AgCuPdSb (F-43m)

This crystal was built from AgCuNiSn (F-43m; itself made from Ni2CuSn by substitution) by replacing Ni by Au, then replacing Au by Pd, then replacing Sn by Al, then replacing Al by Sb.

The geometry is from r2SCAN (VASP, 500 eV cutoff) under symmetry constraints. Values from PBEsol (VASP), the machine-learned potential PET-MAD-S 1.6 and LAK (VASP) follow a separate relaxation.

Computing times, on virtual CPUs of a shared Intel Xeon server
Method | k-points | One run
r2SCAN (VASP) | 10×10×10 | 3.5 min on 1 CPU
PBEsol (VASP) | 10×10×10 | 37 s on 1 CPU
LAK (VASP) | 10×10×10 | 2.7 min on 2 CPUs
PET-MAD-S 1.6 | n/a | under 1 s on 1 CPU
One run is the wall time to compute the 4-atom cell from scratch, at fixed geometry with those k-points, plus any analysis of its bands, orbitals and charges, which differs between methods.

A machine-learned potential finds that this structure, once disturbed, distorts and gains at least 36 meV per atom. The Fermi velocity is from interpolated bands, which at times puts it 10 to 20% too low. The density of states is a broadened average over interpolated bands, and can be 20% or more from the value at the Fermi level itself.

The crystal is cubic (F-43m). Its primitive cell in POSCAR format:
AgCuPdSb
1.0
0 3.2272 3.2272
3.2272 0 3.2272
3.2272 3.2272 0
Pd Cu Ag Sb
1 1 1 1
Direct
0.75 0.75 0.75
0 0 0
0.25 0.25 0.25
0.5 0.5 0.5

At 0 K, r2SCAN finds no imaginary vibration at the zone centre, though PET-MAD-S 1.6 finds it unstable against strain.

Formation energy (eV/atom): r2SCAN gives −0.028, PBEsol gives −0.063, PET-MAD-S 1.6 gives 0.009, LAK gives −0.007
Volume per atom (Å³): r2SCAN gives 16.81, PBEsol gives 16.36, PET-MAD-S 1.6 gives 16.87, LAK gives 18.19
Density of states at E_F (states/eV per atom): r2SCAN gives 0.27, PBEsol gives 0.28, LAK gives 0.28
Highest phonon at Γ (cm⁻¹): r2SCAN gives 138, PBEsol gives 148, PET-MAD-S 1.6 gives 129
Mean Fermi velocity (10⁵ m/s): r2SCAN gives 9.1, PBEsol gives 8.4, LAK gives 8.8

It has no band gap in r2SCAN.